Relaxed structures: InSe

In InSe, a fraction x of the In atoms was replaced by Al. Every composition used one cell of 8 atoms with 4 of these sites, and the atoms and the lattice relaxed.

InSe (Cm), relaxed in r2SCAN+D3(BJ) (VASP):
{"group": "Cm", "cell": {"a": 6.968, "b": 4.024, "c": 8.749, "beta": 105.4}, "sites": [["In", "2a", 0.1093, 0, 0.3279], ["In", "2a", 0.4991, 0.5, 0.9975], ["Se", "2a", 0.2825, 0, 0.8477], ["Se", "2a", 0.4926, 0, 0.4777]]}

InSe (Cm), relaxed in rev-vdW-DF2 (VASP):
{"group": "Cm", "cell": {"a": 7.029, "b": 4.06, "c": 8.691, "beta": 105.66}, "sites": [["In", "2a", 0.0018, 0, 0.005], ["In", "2a", 0.3898, 0.5, 0.6697], ["Se", "2a", 0.0051, 0.5, 0.5158], ["Se", "2a", 0.2197, 0.5, 0.1586]]}

InSe (Cm), relaxed in vdW-DF2 (VASP):
{"group": "Cm", "cell": {"a": 7.363, "b": 4.252, "c": 8.983, "beta": 105.85}, "sites": [["In", "2a", 0.1101, 0, 0.3312], ["In", "2a", 0.4983, 0.5, 0.9941], ["Se", "2a", 0.2826, 0, 0.847], ["Se", "2a", 0.4926, 0, 0.4785]]}

InSe (Cm), relaxed in LDA (SIESTA):
{"group": "Cm", "cell": {"a": 6.95, "b": 4.014, "c": 8.507, "beta": 105.8}, "sites": [["In", "2a", 0.1102, 0, 0.3307], ["In", "2a", 0.4982, 0.5, 0.9946], ["Se", "2a", 0.2794, 0, 0.8381], ["Se", "2a", 0.4958, 0, 0.4874]]}

AlIn3Se4 (Cm), relaxed in rev-vdW-DF2 (VASP):
{"group": "Cm", "cell": {"a": 16.879, "b": 3.968, "c": 6.896, "beta": 97.94}, "sites": [["Al", "2a", 0.0103, 0, 0.0088], ["In", "2a", 0.3289, 0, 0.4443], ["In", "2a", 0.3485, 0.5, 0.9504], ["In", "2a", 0.4956, 0, 0.4921], ["Se", "2a", 0.0709, 0.5, 0.8675], ["Se", "2a", 0.0772, 0, 0.3478], ["Se", "2a", 0.2564, 0.5, 0.2399], ["Se", "2a", 0.2616, 0, 0.7655]]}

AlIn3Se4 (Cm), relaxed in LDA (SIESTA):
{"group": "Cm", "cell": {"a": 16.559, "b": 3.928, "c": 6.819, "beta": 97.98}, "sites": [["Al", "2a", 0.491, 0.5, 0.9923], ["In", "2a", 0.0029, 0.5, 0.5065], ["In", "2a", 0.1533, 0, 0.0503], ["In", "2a", 0.1697, 0.5, 0.5556], ["Se", "2a", 0.2403, 0.5, 0.2367], ["Se", "2a", 0.2447, 0, 0.7586], ["Se", "2a", 0.4213, 0.5, 0.6516], ["Se", "2a", 0.4275, 0, 0.1319]]}

AlInSe2 (Cm), relaxed in r2SCAN+D3(BJ) (VASP):
{"group": "Cm", "cell": {"a": 16.883, "b": 3.852, "c": 6.704, "beta": 97.62}, "sites": [["Al", "2a", 0.1763, 0.5, 0.5532], ["Al", "2a", 0.4865, 0.5, 0.9904], ["In", "2a", 0.0163, 0.5, 0.5103], ["In", "2a", 0.1464, 0, 0.055], ["Se", "2a", 0.2327, 0, 0.7421], ["Se", "2a", 0.2344, 0.5, 0.2471], ["Se", "2a", 0.4287, 0.5, 0.6451], ["Se", "2a", 0.4295, 0, 0.1405]]}

AlInSe2 (Cm), relaxed in rev-vdW-DF2 (VASP):
{"group": "Cm", "cell": {"a": 16.824, "b": 3.878, "c": 6.75, "beta": 97.7}, "sites": [["Al", "2a", 0.0152, 0, 0.0104], ["Al", "2a", 0.3221, 0, 0.4466], ["In", "2a", 0.3536, 0.5, 0.9446], ["In", "2a", 0.4837, 0, 0.4896], ["Se", "2a", 0.0733, 0.5, 0.8594], ["Se", "2a", 0.0737, 0, 0.3568], ["Se", "2a", 0.2631, 0, 0.7532], ["Se", "2a", 0.2645, 0.5, 0.2558]]}

AlInSe2 (Cm), relaxed in vdW-DF2 (VASP):
{"group": "Cm", "cell": {"a": 17.348, "b": 4.02, "c": 7.051, "beta": 97.76}, "sites": [["Al", "2a", 0.1795, 0.5, 0.5521], ["Al", "2a", 0.4832, 0.5, 0.988], ["In", "2a", 0.0183, 0.5, 0.5121], ["In", "2a", 0.1444, 0, 0.0558], ["Se", "2a", 0.2316, 0, 0.739], ["Se", "2a", 0.2338, 0.5, 0.2494], ["Se", "2a", 0.4298, 0.5, 0.6486], ["Se", "2a", 0.4301, 0, 0.1384]]}

AlInSe2 (Cm), relaxed in LDA (SIESTA):
{"group": "Cm", "cell": {"a": 16.538, "b": 3.842, "c": 6.678, "beta": 97.76}, "sites": [["Al", "2a", 0.0133, 0, 0.009], ["Al", "2a", 0.3239, 0, 0.4465], ["In", "2a", 0.3515, 0.5, 0.9447], ["In", "2a", 0.4858, 0, 0.4911], ["Se", "2a", 0.0746, 0.5, 0.8605], ["Se", "2a", 0.0754, 0, 0.3567], ["Se", "2a", 0.2614, 0, 0.752], ["Se", "2a", 0.2633, 0.5, 0.256]]}

Al3InSe4 (Cm), relaxed in rev-vdW-DF2 (VASP):
{"group": "Cm", "cell": {"a": 16.645, "b": 3.825, "c": 6.633, "beta": 97.67}, "sites": [["Al", "2a", 0.0088, 0.5, 0.5031], ["Al", "2a", 0.3342, 0.5, 0.9504], ["Al", "2a", 0.4925, 0.5, 0.0004], ["In", "2a", 0.3481, 0, 0.4411], ["Se", "2a", 0.0659, 0.5, 0.8635], ["Se", "2a", 0.0722, 0, 0.3514], ["Se", "2a", 0.2602, 0.5, 0.2426], ["Se", "2a", 0.2673, 0, 0.7639]]}

Al3InSe4 (Cm), relaxed in LDA (SIESTA):
{"group": "Cm", "cell": {"a": 16.452, "b": 3.786, "c": 6.563, "beta": 97.7}, "sites": [["Al", "2a", 0.0079, 0.5, 0.5022], ["Al", "2a", 0.3347, 0.5, 0.9507], ["Al", "2a", 0.4934, 0.5, 0.0011], ["In", "2a", 0.3471, 0, 0.4408], ["Se", "2a", 0.0673, 0.5, 0.8633], ["Se", "2a", 0.0735, 0, 0.3525], ["Se", "2a", 0.2589, 0.5, 0.2426], ["Se", "2a", 0.2664, 0, 0.7633]]}

AlSe (Cm), relaxed in r2SCAN+D3(BJ) (VASP):
{"group": "Cm", "cell": {"a": 6.477, "b": 3.74, "c": 8.488, "beta": 104.74}, "sites": [["Al", "2a", 0.002, 0, 0.0061], ["Al", "2a", 0.1064, 0, 0.3193], ["Se", "2a", 0.289, 0, 0.8672], ["Se", "2a", 0.4861, 0, 0.4582]]}

AlSe (Cm), relaxed in rev-vdW-DF2 (VASP):
{"group": "Cm", "cell": {"a": 6.516, "b": 3.764, "c": 8.464, "beta": 104.88}, "sites": [["Al", "2a", 0.0016, 0, 0.005], ["Al", "2a", 0.1068, 0, 0.3204], ["Se", "2a", 0.2873, 0, 0.8621], ["Se", "2a", 0.4879, 0, 0.4633]]}

AlSe (Cm), relaxed in vdW-DF2 (VASP):
{"group": "Cm", "cell": {"a": 6.74, "b": 3.892, "c": 8.669, "beta": 105.03}, "sites": [["Al", "2a", 0.0026, 0, 0.0076], ["Al", "2a", 0.1059, 0, 0.3178], ["Se", "2a", 0.2904, 0, 0.8711], ["Se", "2a", 0.4848, 0, 0.4543]]}

AlSe (Cm), relaxed in LDA (SIESTA):
{"group": "Cm", "cell": {"a": 6.45, "b": 3.725, "c": 8.391, "beta": 104.83}, "sites": [["Al", "2a", 0.3932, 0.5, 0.6792], ["Al", "2a", 0.4984, 0.5, 0.9954], ["Se", "2a", 0.0115, 0.5, 0.5343], ["Se", "2a", 0.2133, 0.5, 0.1403]]}
